Tetragonal Ca4InSnGe4 from first principles

Ca4InSnGe4 was built from La2SnGe2 (P4/mbm) by replacing 50% of the Sn by Pb in an ordered pattern, then replacing Pb by In, then replacing La by Ca.

VASP relaxed the cell in r2SCAN, with PBE PAW potentials (Ca_sv, Ge_d, In_d, Sn_d), a 500 eV cutoff, Gaussian smearing of 0.1 eV. That geometry also served for the hybrid HSE06 (VASP). A copy was also relaxed with PBEsol (VASP) and the machine-learned potential SevenNet-l3i5.

Computing times, on virtual CPUs of a shared Intel Xeon server
Method | k-points | One run
r2SCAN (VASP) | 4×4×7 | not given
r2SCAN (GPAW) | 4×4×7 | 4.1 min on 8 CPUs
PBEsol (VASP) | 4×4×7 | not given
MS2 (VASP) | 4×4×7 | not given
MS-B86bl (VASP) | 4×4×7 | not given
HSE06 (VASP) | 4×4×8 | not given
SevenNet-l3i5 | n/a | under 1 s on 1 CPU
One run is the wall time to compute the 10-atom cell from scratch, at fixed geometry with those k-points, plus any analysis of its bands, orbitals and charges, which differs between methods. HSE06 (VASP) takes its exact exchange from every second k-point along each axis.

HSE06 tends to make a metal's bands too wide and its moments too large, so a GGA is often nearer to measurement. The density of states is a broadened average over interpolated bands, and can be 20% or more from the value at the Fermi level itself.

{"space_group": "P4/m (No. 83)", "abc_angstrom": [7.341, 7.341, 4.497], "angles": [90, 90, 90], "sites": [["Ge", "4k", 0.1183, 0.3766, 0.5], ["In", "1b", 0, 0, 0.5], ["Sn", "1d", 0.5, 0.5, 0.5], ["Ca", "4j", 0.3271, 0.1787, 0]]}

Property | r2SCAN | HSE06 | PBEsol | SevenNet-l3i5
Formation energy (eV/atom) | −0.621 | n/a | −0.605 | −0.564
Volume per atom (Å³) | 24.23 | n/a | 23.55 | 24.64
Bulk modulus (GPa) | n/a | n/a | n/a | 44
Density of states within 0.4 eV of E_F (states/eV per atom) | 0.39 | 0.31 | 0.41 | n/a

It has no band gap in r2SCAN, and the states at the Fermi level are mainly Ge p and Ca d. It has none in HSE06 either.

At 0 K, SevenNet-l3i5 finds no imaginary vibration in a supercell of 20 atoms.